Crystal record: MoRhCoCu (F-43m)

MoRhCoCu was built from NbRhCoCu (F-43m) by replacing Nb by Mo.

We optimised the atoms and lattice with plane-wave r2SCAN in our DFT code, keeping the symmetry. For comparison we relaxed it with the hybrid HSE06 (our DFT code) and PBEsol (our DFT code).

Computing times, on virtual CPUs of a shared AMD EPYC server
Method | k-points | One run
r2SCAN (our DFT code) | 12×12×12 | 72 s on 1 CPU
PBEsol (our DFT code) | 12×12×12 | 42 s on 1 CPU
r2SCAN-L (VASP) | 12×12×12 | not given
SCAN (VASP) | 12×12×12 | not given
HSE06 (our DFT code) | 10×10×10 | 66 s on 8 CPUs
PBEsol+DMFT (w2dynamics) | 18×18×18 | not given
One run is the wall time to compute the 4-atom cell from scratch, at fixed geometry with those k-points, plus any analysis of its bands, orbitals and charges, which differs between methods. DMFT's k-points and times are for primitive cells, which can have fewer atoms, and one run covers its bands and all the iterations of its loop.

A machine-learned potential finds that this structure, once disturbed, distorts and gains at least 95 meV per atom. r2SCAN tends to overstate a metal's moments. HSE06 tends to make a metal's bands too wide and its moments too large, so a GGA is often nearer to measurement. Bulk MoRhCoCu was computed with parallel spins. At its relaxed geometry under PBEsol, the lower of two antiparallel starts ends about 35 meV per magnetic atom lower, so the moment, gap and stability given are not the ground state's. That test may not hold for r2SCAN, which finds much larger moments.

Formation energy (eV/atom): r2SCAN gives 0.090, HSE06 gives 0.037, PBEsol gives 0.101
Spin moment per atom (μB): r2SCAN gives 0.31, HSE06 gives 0.27, PBEsol gives 0.25
Volume per atom (Å³): r2SCAN gives 13.07, HSE06 gives 13.23, PBEsol gives 12.72
Bulk modulus (GPa): r2SCAN gives 226

It has no band gap in r2SCAN, and the states at the Fermi level are mainly Mo d and Co d. It has none in HSE06 either. LDA in the program VASP disagrees on the spin moment per atom, giving 0.00 μB. Dynamical mean-field theory (PBEsol+DMFT in w2dynamics; U = 7.3 eV and J = 0.88 eV on Co d; U = 3.2 eV and J = 0.53 eV on Mo d; U = 4.5 eV and J = 0.67 eV on Rh d) describes the paramagnet at 600 K. Such results depend on U and J. The paramagnet is a Fermi liquid. It has a mass enhancement of 1.7 and unscreened d moments of up to 0.7 μB.

At 0 K, PBEsol finds it unstable against strain, though HSE06 finds no imaginary vibration at the zone centre. In r2SCAN it is unstable against its elements.

data_MoRhCoCu
_symmetry_space_group_name_H-M 'F-43m'
_symmetry_Int_Tables_number 216
_cell_length_a 5.936
_cell_length_b 5.936
_cell_length_c 5.936
_cell_angle_alpha 90
_cell_angle_beta 90
_cell_angle_gamma 90
loop_
_atom_site_label
_atom_site_fract_x
_atom_site_fract_y
_atom_site_fract_z
Co1 0.25 0.25 0.25
Cu1 0 0 0.5
Mo1 0 0 0
Rh1 0.25 0.25 0.75